Relaxed structures: MoCrIr6

A uniaxial stress strained MoCrIr6 along [100]. Positive strain is tensile. Indices refer to the conventional cell of the ordered crystal (P4/mmm). On the cubic axes of the simpler crystal in which Mo and Cr aren't told apart, [100] is of the type <110>. The atoms and the rest of the lattice relaxed, so that the only stress is the imposed one.

MoCrIr6 (P4/mmm), spin-polarized, relaxed in PBEsol (VASP):
{"group": "P4/mmm", "cell": {"a": 5.4, "c": 3.819}, "sites": [["Cr", "1c", 0.5, 0.5, 0], ["Ir", "2f", 0, 0.5, 0], ["Ir", "4k", 0.2513, 0.2513, 0.5], ["Mo", "1a", 0, 0, 0]]}

MoCrIr6 (P4/mmm), -1.5% uniaxial strain along [100], spin-polarized, relaxed in PBEsol (VASP):
{"group": "Pmmm", "cell": {"a": 3.84, "b": 5.319, "c": 5.404}, "sites": [["Cr", "1g", 0, 0.5, 0.5], ["Ir", "1c", 0, 0, 0.5], ["Ir", "1e", 0, 0.5, 0], ["Ir", "4v", 0.5, 0.2513, 0.2514], ["Mo", "1a", 0, 0, 0]]}

MoCrIr6 (P4/mmm), -3% uniaxial strain along [100], spin-polarized, relaxed in PBEsol (VASP):
{"group": "Pmmm", "cell": {"a": 3.863, "b": 5.238, "c": 5.408}, "sites": [["Cr", "1g", 0, 0.5, 0.5], ["Ir", "1c", 0, 0, 0.5], ["Ir", "1e", 0, 0.5, 0], ["Ir", "4v", 0.5, 0.2513, 0.2514], ["Mo", "1a", 0, 0, 0]]}

MoCrIr6 (P4/mmm), -4.5% uniaxial strain along [100], spin-polarized, relaxed in PBEsol (VASP):
{"group": "Pmmm", "cell": {"a": 3.886, "b": 5.157, "c": 5.413}, "sites": [["Cr", "1g", 0, 0.5, 0.5], ["Ir", "1c", 0, 0, 0.5], ["Ir", "1e", 0, 0.5, 0], ["Ir", "4v", 0.5, 0.2513, 0.2515], ["Mo", "1a", 0, 0, 0]]}

MoCrIr6 (P4/mmm), -4.5% uniaxial strain along [100], other dimensions held, spin-polarized, relaxed in PBEsol (VASP):
{"group": "Pmmm", "cell": {"a": 3.819, "b": 5.157, "c": 5.4}, "sites": [["Cr", "1g", 0, 0.5, 0.5], ["Ir", "1c", 0, 0, 0.5], ["Ir", "1e", 0, 0.5, 0], ["Ir", "4v", 0.5, 0.2516, 0.252], ["Mo", "1a", 0, 0, 0]]}
